Relaxed structures from a DFT study of Re on Ga's site in GaAs (F-43m); neutral

They can include metastable forms, forms that only their symmetry keeps from distorting, and reference structures, such as a clean host or a free molecule. Many lattices were held, and may come from another functional.

A supercell with the defect (32 As, 31 Ga and 1 Re atoms), relaxed in r2SCAN:
64
Lattice="0 11.3437 0 -11.3437 0 0 0 0 11.3437" pbc="T T T"
Ga -5.672 -0.001 0
Re 0 -0.001 0
Ga -2.836 2.835 0.008
Ga -5.672 5.671 0
Ga 0 5.671 0
Ga -8.508 8.507 0.008
As -9.96 1.382 1.383
As -4.258 1.418 1.42
As -7.091 4.251 1.42
As -1.419 4.257 1.42
As -9.924 7.084 1.42
As -4.252 7.09 1.42
As -7.085 9.923 1.42
As -1.383 9.959 1.383
Ga -2.836 0.007 2.836
Ga -5.671 2.835 2.837
Ga -0.008 2.835 2.836
Ga -8.507 5.671 2.837
Ga -2.836 5.671 2.837
Ga -11.336 8.507 2.836
Ga -5.672 8.506 2.837
Ga -8.508 11.335 2.836
As -7.091 1.419 4.253
As -1.419 1.418 4.259
As -9.924 4.251 4.253
As -4.254 4.253 4.255
As -7.089 7.088 4.255
As -1.419 7.09 4.253
As -9.924 9.923 4.258
As -4.252 9.923 4.253
Ga 0 -0.001 5.672
Ga -8.507 2.835 5.672
Ga -2.836 2.835 5.672
Ga -5.672 5.671 5.672
Ga 0 5.671 5.672
Ga -8.507 8.506 5.672
Ga -2.836 8.506 5.672
Ga -5.672 11.343 5.672
As -9.924 1.418 7.086
As -4.252 1.419 7.092
As -7.089 4.253 7.09
As -1.419 4.251 7.092
As -9.924 7.09 7.092
As -4.254 7.088 7.09
As -7.091 9.923 7.092
As -1.419 9.923 7.086
Ga -8.507 0.007 8.508
Ga -11.336 2.835 8.508
Ga -5.672 2.835 8.508
Ga -8.507 5.671 8.508
Ga -2.836 5.671 8.508
Ga -5.671 8.506 8.508
Ga -0.008 8.507 8.508
Ga -2.836 11.335 8.508
As -7.085 1.418 9.925
As -9.924 4.257 9.925
As -4.252 4.251 9.924
As -7.091 7.09 9.924
As -1.419 7.084 9.925
As -4.258 9.923 9.925
As -1.383 1.382 9.961
As -9.96 9.959 9.961
Ga -8.508 2.835 11.336
Ga -2.836 8.507 11.336

A supercell with the defect (108 As, 107 Ga and 1 Re atoms), relaxed in r2SCAN:
216
Lattice="0 17.0155 0 -17.0155 0 0 0 0 17.0155" pbc="T T T"
Ga -11.344 0 0
Ga -5.671 0 0
Ga -8.508 2.836 0
Ga -2.835 2.835 0.008
Ga -5.67 5.67 0.002
Ga 0 5.672 0
Ga -14.179 8.508 0
Ga -8.507 8.508 0
Ga -2.836 8.508 0
Ga -11.345 11.346 0.002
Ga -5.67 11.346 -0.001
Ga 0 11.344 0
Ga -14.18 14.181 0.008
Ga -8.508 14.18 0
As -15.633 1.383 1.383
As -9.925 1.418 1.418
As -4.259 1.42 1.421
As -12.764 4.252 1.419
As -7.091 4.254 1.418
As -1.42 4.26 1.42
As -15.598 7.09 1.418
As -9.927 7.089 1.417
As -4.255 7.091 1.419
As -12.761 9.925 1.418
As -7.089 9.927 1.418
As -1.418 9.925 1.418
As -15.596 12.756 1.421
As -9.925 12.761 1.419
As -4.251 12.764 1.419
As -12.756 15.595 1.42
As -7.09 15.598 1.418
As -1.38 15.635 1.38
Ga -8.508 0 2.836
Ga -2.835 0.007 2.835
Ga -11.344 2.835 2.835
Ga -5.674 2.837 2.838
Ga -0.008 2.835 2.835
Ga -14.181 5.672 2.835
Ga -8.508 5.672 2.836
Ga -2.838 5.674 2.838
Ga -11.343 8.507 2.836
Ga -5.672 8.509 2.836
Ga 0 8.508 2.836
Ga -14.178 11.342 2.838
Ga -8.507 11.343 2.836
Ga -2.835 11.344 2.835
Ga -17.008 14.181 2.835
Ga -11.341 14.178 2.838
Ga -5.671 14.181 2.835
Ga -14.18 17.007 2.835
As -12.765 1.418 4.252
As -7.091 1.418 4.255
As -1.421 1.42 4.259
As -15.597 4.251 4.252
As -9.927 4.253 4.254
As -4.255 4.254 4.255
As -12.762 7.089 4.254
As -7.09 7.09 4.254
As -1.419 7.091 4.255
As -15.598 9.925 4.255
As -9.926 9.925 4.254
As -4.254 9.926 4.254
As -12.761 12.761 4.255
As -7.089 12.762 4.254
As -1.419 12.764 4.251
As -15.596 15.595 4.259
As -9.925 15.597 4.255
As -4.251 15.597 4.251
Ga -5.67 0.001 5.67
Ga 0 0 5.671
Ga -14.18 2.835 5.673
Ga -8.508 2.836 5.672
Ga -2.838 2.838 5.674
Ga -11.344 5.672 5.672
Ga -5.672 5.672 5.672
Ga -0.002 5.67 5.67
Ga -14.18 8.508 5.672
Ga -8.508 8.508 5.672
Ga -2.836 8.509 5.672
Ga -11.343 11.344 5.672
Ga -5.671 11.344 5.671
Ga 0.001 11.346 5.67
Ga -14.178 14.178 5.674
Ga -8.507 14.18 5.672
Ga -2.835 14.181 5.671
Ga -11.345 17.013 5.67
As -15.598 1.417 7.091
As -9.927 1.418 7.089
As -4.255 1.418 7.091
As -12.762 4.253 7.09
As -7.09 4.254 7.09
As -1.418 4.254 7.091
As -15.598 7.088 7.089
As -9.926 7.089 7.09
As -4.254 7.09 7.09
As -12.762 9.925 7.09
As -7.09 9.926 7.09
As -1.418 9.927 7.089
As -15.598 12.761 7.091
As -9.926 12.762 7.09
As -4.254 12.762 7.089
As -12.761 15.597 7.091
As -7.089 15.598 7.089
As -1.418 15.598 7.09
Ga -14.179 0 8.508
Ga -8.507 0 8.507
Ga -2.836 0 8.508
Ga -11.343 2.836 8.508
Ga -5.672 2.836 8.508
Ga 0 2.836 8.508
Ga -14.18 5.672 8.508
Ga -8.508 5.672 8.508
Ga -2.836 5.672 8.508
Ga -11.344 8.508 8.508
Ga -5.672 8.508 8.508
Ga 0 8.508 8.507
Ga -14.18 11.344 8.508
Ga -8.508 11.344 8.508
Ga -2.836 11.343 8.507
Ga -11.343 14.18 8.508
Ga -5.672 14.18 8.507
Ga 0 14.18 8.508
As -12.761 1.418 9.925
As -7.089 1.418 9.927
As -1.418 1.418 9.925
As -15.597 4.254 9.925
As -9.926 4.254 9.926
As -4.254 4.253 9.927
As -12.762 7.09 9.926
As -7.09 7.089 9.926
As -1.417 7.089 9.927
As -15.598 9.927 9.927
As -9.926 9.926 9.926
As -4.254 9.925 9.926
As -12.762 12.762 9.927
As -7.09 12.762 9.926
As -1.419 12.761 9.925
As -15.598 15.598 9.925
As -9.927 15.598 9.927
As -4.255 15.597 9.925
Ga -11.345 0.002 11.345
Ga 0 0 11.344
Ga -14.178 2.838 11.342
Ga -8.508 2.836 11.343
Ga -2.835 2.835 11.344
Ga -17.014 5.671 11.345
Ga -11.343 5.672 11.343
Ga -5.672 5.672 11.344
Ga -14.18 8.508 11.343
Ga -8.508 8.508 11.344
Ga -2.836 8.507 11.343
Ga -11.344 11.344 11.344
Ga -5.672 11.344 11.343
Ga -0.002 11.346 11.345
Ga -14.181 14.181 11.344
Ga -8.508 14.18 11.343
Ga -2.838 14.178 11.341
Ga -5.67 17.013 11.345
As -15.595 1.42 12.757
As -9.925 1.418 12.761
As -4.252 1.418 12.765
As -12.761 4.254 12.761
As -7.09 4.253 12.762
As -1.419 4.252 12.764
As -15.597 7.09 12.761
As -9.926 7.09 12.762
As -4.254 7.089 12.762
As -12.762 9.926 12.762
As -7.09 9.925 12.762
As -1.418 9.925 12.761
As -15.597 12.764 12.765
As -9.927 12.762 12.762
As -4.255 12.761 12.761
As -12.764 15.596 12.764
As -7.091 15.597 12.761
As -1.42 15.595 12.756
Ga -14.179 0.007 14.179
Ga -8.508 0 14.179
Ga -17.009 2.836 14.179
Ga -11.342 2.838 14.178
Ga -5.673 2.835 14.18
Ga -14.178 5.674 14.178
Ga -8.508 5.672 14.18
Ga -2.835 5.672 14.181
Ga -11.343 8.508 14.18
Ga -5.672 8.508 14.18
Ga 0 8.508 14.179
Ga -14.18 11.343 14.18
Ga -8.508 11.344 14.18
Ga -2.838 11.342 14.178
Ga -11.344 14.181 14.181
Ga -5.674 14.178 14.178
Ga -0.008 14.181 14.18
Ga -2.835 17.007 14.18
As -12.757 1.42 15.595
As -7.091 1.417 15.598
As -1.383 1.383 15.633
As -15.595 4.259 15.595
As -9.925 4.254 15.597
As -4.252 4.251 15.597
As -12.761 7.09 15.597
As -7.089 7.088 15.598
As -1.418 7.09 15.598
As -15.598 9.925 15.598
As -9.927 9.927 15.598
As -4.255 9.925 15.598
As -12.765 12.764 15.597
As -7.091 12.761 15.598
As -1.421 12.756 15.596
As -15.633 15.633 15.633
As -9.925 15.598 15.598
As -4.259 15.595 15.596
Re -17.012 0.003 17.012
Ga -14.179 2.836 17.009
Ga -11.345 5.671 17.014
Ga -2.835 14.181 17.008

A supercell with the defect (32 As, 31 Ga and 1 Re atoms), relaxed in HSE06 with r2SCAN's correction to the forces for the k-mesh:
64
Lattice="0 11.3332 0 -11.3332 0 0 0 0 11.3332" pbc="T T T"
Ga -5.667 0 0
Re 0 0 0
Ga -2.833 2.832 0.009
Ga -5.667 5.666 0
Ga 0 5.666 0
Ga -8.502 8.5 0.009
As -9.949 1.384 1.383
As -4.254 1.418 1.418
As -7.085 4.249 1.417
As -1.418 4.254 1.418
As -9.916 7.08 1.418
As -4.248 7.086 1.417
As -7.079 9.916 1.418
As -1.381 9.952 1.381
Ga -2.832 0.006 2.832
Ga -5.667 2.834 2.834
Ga -0.009 2.832 2.833
Ga -8.5 5.666 2.834
Ga -2.834 5.666 2.834
Ga -11.327 8.501 2.832
Ga -5.667 8.499 2.834
Ga -8.502 11.325 2.833
As -7.085 1.419 4.247
As -9.915 4.248 4.247
As -1.417 7.086 4.248
As -4.248 9.916 4.248
As -1.418 1.418 4.254
As -4.25 4.251 4.25
As -7.083 7.083 4.25
As -9.916 9.915 4.254
Ga -5.667 0 5.667
Ga 0 0 5.667
Ga -8.5 2.833 5.667
Ga -2.834 2.834 5.667
Ga -5.667 5.666 5.667
Ga 0 5.666 5.667
Ga -8.5 8.5 5.667
Ga -2.834 8.499 5.667
As -9.915 1.418 7.079
As -4.247 1.418 7.085
As -1.417 4.249 7.085
As -7.083 4.251 7.083
As -9.915 7.086 7.085
As -4.25 7.083 7.083
As -7.085 9.916 7.084
As -1.418 9.915 7.079
Ga -8.501 0.007 8.501
Ga -11.326 2.832 8.501
Ga -5.667 2.833 8.5
Ga -8.5 5.666 8.5
Ga -2.834 5.666 8.5
Ga -5.667 8.5 8.5
Ga -0.009 8.5 8.501
Ga -2.833 11.325 8.501
As -7.079 1.418 9.915
As -1.383 1.384 9.949
As -4.247 4.248 9.915
As -9.915 4.254 9.915
As -7.085 7.086 9.915
As -1.418 7.08 9.916
As -4.254 9.915 9.916
As -9.949 9.95 9.949
Ga -8.501 2.832 11.326
Ga -2.832 8.501 11.327

A supercell with the defect (32 As, 31 Ga and 1 Re atoms), relaxed in PBEsol with r2SCAN's correction to the forces for the k-mesh:
64
Lattice="0 11.3667 0 -11.3667 0 0 0 0 11.3667" pbc="T T T"
Ga -5.683 0.001 -0.001
Ga -2.837 2.839 0.007
Ga -5.684 5.682 0.003
Ga 0.001 5.683 -0.001
Ga -8.527 8.53 0.007
Re -0.004 11.362 0.005
As -9.993 1.374 1.372
As -4.266 1.424 1.42
As -7.108 4.259 1.424
As -1.421 4.268 1.421
As -9.943 7.101 1.42
As -4.259 7.107 1.422
As -7.098 9.946 1.421
As -1.378 9.989 1.378
Ga -2.841 0.011 2.841
Ga -5.683 2.84 2.843
Ga -0.007 2.839 2.837
Ga -8.526 5.683 2.843
Ga -2.842 5.682 2.842
Ga -11.356 8.526 2.841
Ga -5.684 8.524 2.842
Ga -8.527 11.36 2.837
As -7.106 1.422 4.261
As -1.42 1.424 4.266
As -9.945 4.26 4.261
As -4.262 4.263 4.262
As -7.103 7.104 4.262
As -1.422 7.107 4.259
As -9.943 9.946 4.266
As -4.259 9.944 4.259
Ga 0.001 0.001 5.683
Ga -8.524 2.842 5.684
Ga -2.843 2.84 5.683
Ga -5.683 5.683 5.683
Ga -0.003 5.682 5.684
Ga -8.526 8.523 5.683
Ga -2.842 8.524 5.684
Ga -5.684 11.364 5.684
As -9.944 1.423 7.099
As -4.261 1.422 7.106
As -7.102 4.264 7.103
As -1.424 4.259 7.108
As -9.945 7.106 7.106
As -4.262 7.104 7.103
As -7.108 9.943 7.108
As -1.421 9.946 7.098
Ga -8.527 0.008 8.527
Ga -11.359 2.839 8.528
Ga -5.684 2.842 8.524
Ga -8.524 5.682 8.524
Ga -2.843 5.683 8.526
Ga -5.683 8.523 8.526
Ga -0.007 8.529 8.527
Ga -2.837 11.36 8.527
As -7.099 1.423 9.944
As -9.944 4.268 9.944
As -4.261 4.26 9.945
As -7.107 7.106 9.945
As -1.42 7.1 9.943
As -4.266 9.946 9.943
As -1.372 1.374 9.993
As -9.993 9.995 9.992
Ga -8.528 2.839 11.359
Ga -2.841 8.526 11.356
